SrCaPd4As4 (C2/m)

SrCaPd4As4 was built from SrCaNi4As4 (C2/m; itself made from SrNi2As2 by substitution) by replacing Ni by Pd.

PBEsol: plane-wave DFT (VASP), gave the structure
SevenNet-0: machine-learned potential, relaxed for itself

Computing times, on virtual CPUs of a shared server
Method | k-points | One run
PBEsol (VASP) | 8×8×4 | 1.9 min on 6 CPUs
SevenNet-0 | n/a | under 1 s on 1 CPU
One run is the wall time to compute the 10-atom cell from scratch, at fixed geometry with those k-points, plus any analysis of its bands, orbitals and charges, which differs between methods.

The density of states is a broadened average over interpolated bands, and can be 20% or more from the value at the Fermi level itself.

The crystal is monoclinic (C2/m). Its primitive cell in fractional coordinates:
a, b, c = 5.928, 5.928, 8.645 Å; α, β, γ = 111.38°, 111.38°, 42.79°
Ca 0 0 0
Pd 0.2507 0.2507 0.877
Pd 0.7493 0.7493 0.123
Pd 0.2488 0.2488 0.3699
Pd 0.7512 0.7512 0.6301
As 0.3755 0.3755 0.688
As 0.621 0.621 0.8129
As 0.379 0.379 0.1871
As 0.6245 0.6245 0.312
Sr 0 0 0.5

At 0 K, SevenNet-0 finds almost no stiffness against one strain.

Method | Formation energy (eV/atom) | Volume per atom (Å³) | Density of states at E_F (states/eV per atom)
PBEsol | −0.777 | 18.99 | 0.38
SevenNet-0 | −0.774 | 20.02 | n/a

It has no band gap in PBEsol, and the states at the Fermi level are mainly Pd d and As p.